Relaxed structures: SnSiGe2

One point defect at a time was put into SnSiGe2: Ge-on-Si antisite (next to 4 Ge); Ge vacancy (next to 2 Si and 2 Sn). The perfect cell has 32 atoms. Its lattice was held, and the atoms relaxed.

A neutral Ge-on-Si antisite (next to 4 Ge) in SnSiGe2 (Pm), 32-atom cell, relaxed in r2SCAN:
32
Lattice="-6.7596 0 -7.1385 6.7776 0 -7.1555 6.7686 -8.2169 -0.0085" pbc="T T T"
Ge 3.881 -4.105 -13.134
Si -0.43 0 -13.113
Ge 0.433 -2.055 -12.078
Ge 2.934 -2.059 -12.053
Sn 6.465 -6.158 -9.551
Sn 3.686 -6.162 -9.513
Sn -0.303 -2.059 -9.543
Sn 3.687 -2.058 -9.523
Ge 0.516 -4.102 -8.158
Si 2.915 -4.107 -8.19
Ge 7.285 -4.115 -8.167
Si -3.869 0 -8.19
Ge 0.533 0 -8.202
Si 2.928 0 -8.198
Si -0.435 -4.111 -5.963
Ge 3.872 -4.112 -5.987
Si 6.333 -4.106 -5.972
Ge -2.948 0 -5.978
Ge -0.441 0 -5.959
Ge 3.865 0 -5.986
Ge 0.424 -6.162 -4.931
Ge 2.925 -6.158 -4.906
Ge 9.718 -6.156 -4.912
Ge 7.22 -6.128 -4.913
Ge 0.451 -2.089 -4.905
Ge 2.95 -2.061 -4.903
Sn 3.678 -6.159 -2.376
Sn 6.457 -6.152 -2.391
Sn -0.312 -2.065 -2.382
Sn 3.677 -2.055 -2.366
Si 2.906 -4.11 -1.043
Ge 0.493 0 -1.024

A neutral Ge-on-Si antisite (next to 4 Ge) in SnSiGe2 (Pm), 32-atom cell, relaxed in PBEsol:
32
Lattice="-6.7283 0 -7.1352 6.7394 0 -7.1457 6.7339 -8.2177 -0.0053" pbc="T T T"
Ge 3.856 -4.104 -13.117
Si -0.435 0 -13.096
Ge 0.421 -2.055 -12.071
Ge 2.914 -2.06 -12.045
Sn 3.657 -6.163 -9.504
Sn 6.432 -6.159 -9.542
Sn -0.302 -2.059 -9.536
Sn 3.659 -2.058 -9.515
Si 2.902 -4.107 -8.181
Ge 7.241 -4.116 -8.153
Si -3.849 0 -8.184
Ge 0.524 0 -8.194
Si 2.917 0 -8.189
Ge 0.507 -4.102 -8.148
Si -0.438 -4.112 -5.952
Ge 3.85 -4.113 -5.977
Si 6.296 -4.106 -5.958
Ge -2.936 0 -5.97
Ge 3.844 0 -5.975
Ge -0.444 0 -5.949
Ge 0.415 -6.162 -4.931
Ge 2.908 -6.158 -4.904
Ge 9.669 -6.157 -4.907
Ge 7.179 -6.128 -4.909
Ge 0.445 -2.09 -4.903
Ge 2.935 -2.061 -4.902
Sn 3.653 -6.16 -2.374
Sn 6.427 -6.151 -2.385
Sn -0.307 -2.067 -2.38
Sn 3.652 -2.055 -2.364
Si 2.897 -4.111 -1.041
Ge 0.485 0 -1.021

A neutral Ge vacancy (next to 2 Si and 2 Sn) in SnSiGe2 (Pm), 32-atom cell, relaxed in r2SCAN:
31
Lattice="-6.7596 0 -7.1385 6.7776 0 -7.1555 6.7686 -8.2169 -0.0085" pbc="T T T"
Si -0.455 0 -13.161
Ge 3.881 -4.11 -13.111
Ge 7.204 -6.192 -12.085
Ge 0.436 -2.025 -12.077
Ge 2.956 -2.03 -12.057
Ge 2.975 -6.171 -12.025
Sn 6.604 -6.634 -9.452
Sn 3.779 -6.174 -9.489
Sn 3.594 -1.948 -9.46
Sn -0.165 -1.583 -9.444
Ge 7.276 -4.264 -8.216
Si 2.921 -4.101 -8.191
Ge 0.507 -3.953 -8.208
Si -3.866 0 -8.176
Si 2.426 0 -8.087
Si -0.289 0 -6.143
Ge 3.815 0 -6.053
Si -0.422 -4.1 -5.971
Ge 3.872 -4.107 -5.964
Si 6.347 -4.117 -5.979
Ge -2.811 0 -6.001
Ge 7.226 -6.18 -4.97
Ge 0.458 -2.037 -4.962
Ge 2.947 -6.187 -4.91
Ge 2.966 -2.046 -4.878
Sn 6.408 -6.115 -2.415
Sn -0.361 -2.102 -2.406
Sn 3.585 -6.269 -2.313
Sn 3.77 -2.043 -2.342
Ge 0.504 0 -1.055
Si 2.912 -4.116 -1.044

A neutral Ge vacancy (next to 2 Si and 2 Sn) in SnSiGe2 (Pm), 32-atom cell, relaxed in PBEsol:
31
Lattice="-6.7283 0 -7.1352 6.7394 0 -7.1457 6.7339 -8.2177 -0.0053" pbc="T T T"
Si -0.48 0 -13.15
Ge 3.863 -4.107 -13.077
Ge 7.167 -6.204 -12.069
Ge 0.433 -2.014 -12.064
Ge 2.962 -6.17 -12.006
Ge 2.962 -2.001 -12.039
Sn 3.778 -6.167 -9.478
Sn 6.603 -6.607 -9.418
Sn 3.516 -1.893 -9.403
Sn -0.13 -1.61 -9.413
Ge 7.222 -4.22 -8.217
Si 2.903 -4.103 -8.167
Ge 0.488 -3.998 -8.212
Si -3.824 0 -8.166
Si 2.14 0 -8.009
Si -0.147 0 -6.288
Ge 3.759 0 -6.078
Si -0.414 -4.111 -5.965
Si 6.32 -4.107 -5.97
Ge -2.71 0 -6.025
Ge 3.857 -4.11 -5.936
Ge 7.188 -6.187 -4.986
Ge 0.454 -2.031 -4.98
Ge 2.956 -6.217 -4.899
Ge 2.956 -2.047 -4.866
Sn 6.347 -6.153 -2.427
Sn -0.387 -2.065 -2.422
Sn 3.511 -6.325 -2.263
Sn 3.772 -2.05 -2.337
Si 2.898 -4.115 -1.026
Ge 0.516 0 -1.047
